C24H14N2O2Te2 (P21/c)

C24H14N2O2Te2 was built from C24H14N2O2S2 (P21/c) by replacing S by Te.

Method
HSE06+D3: hybrid DFT (VASP), gave the structure
r2SCAN+D3(BJ): meta-GGA DFT (our DFT code), relaxed for itself

Computing times, on virtual CPUs of a shared AMD EPYC server
Method | k-points | One run
HSE06+D3 (VASP) | 3×4×1 | not given
r2SCAN+D3(BJ) (our DFT code) | 4×5×1 | 73 s on 4 CPUs
mBEEF (VASP) | 4×5×1 | not given
revTPSS (VASP) | 4×5×1 | not given
HSEsol (our DFT code) | 3×4×1 | 80 s on 6 CPUs
One run is the wall time to compute the 88-atom cell from scratch, at fixed geometry with those k-points, plus any analysis of its bands, orbitals and charges, which differs between methods. Semilocal runs correct the energies, forces and stresses of HSE06+D3 (VASP) and HSEsol (our DFT code) for a coarse k-mesh, and a single run's time leaves them out.

Spin-orbit coupling is left out of the properties listed below, though the crystal holds Te. The formation energy's elemental references include diamond-cubic C. HSE06+D3 (VASP): In tests on layered crystals, this functional mostly had a layer's own lattice within 1%, but put the layers 2 to 3% too far apart. The HSE06+D3 k-mesh is coarse, which can put its gap about 0.05 eV off.

Structure
data_C24H14N2O2Te2
_symmetry_space_group_name_H-M 'P21/c'
_symmetry_Int_Tables_number 14
_cell_length_a 6.631
_cell_length_b 4.722
_cell_length_c 31.546
_cell_angle_alpha 90
_cell_angle_beta 92.43
_cell_angle_gamma 90
loop_
_atom_site_label
_atom_site_fract_x
_atom_site_fract_y
_atom_site_fract_z
H1 0.1241 0.0292 0.3928
H2 0.318 0.3467 0.3485
H3 0.1343 0.6355 0.0797
H4 0.1962 0.2043 0.0214
H5 0.0009 0.0034 0.1147
H6 0.1341 0.7975 0.3256
H7 0.1058 0.3981 0.2377
C1 0.5033 0.1001 0.0154
C2 0.6881 0.1936 0.0398
C3 0.6156 0.3988 0.0696
C4 0.2851 0.0519 0.3984
C5 0.3954 0.2276 0.3736
C6 0.6058 0.26 0.3805
C7 0.2945 0.6105 0.0864
C8 0.4059 0.4268 0.0624
C9 0.093 0.0432 0.1433
C10 0.2858 0.9433 0.1477
C11 0.018 0.2127 0.1765
C12 0.1428 0.2698 0.2107
N1 0.3418 0.2498 0.0297
O1 0.861 0.1077 0.0346
Te1 0.4193 0.0897 0.2042

Properties
Property | Method and value
Band gap (eV) | HSE06+D3 gives 1.61, r2SCAN+D3(BJ) gives 1.03
Formation energy (eV/atom) | r2SCAN+D3(BJ) gives −0.023
Volume per atom (Å³) | HSE06+D3 gives 11.21, r2SCAN+D3(BJ) gives 10.80

In HSE06+D3 the gap is direct. The machine-learned potential SevenNet-0+D3(BJ) has no result, as it relaxes the crystal to another structure.

Stability
At 0 K, rVV10 in our DFT code finds no imaginary vibration at the zone centre.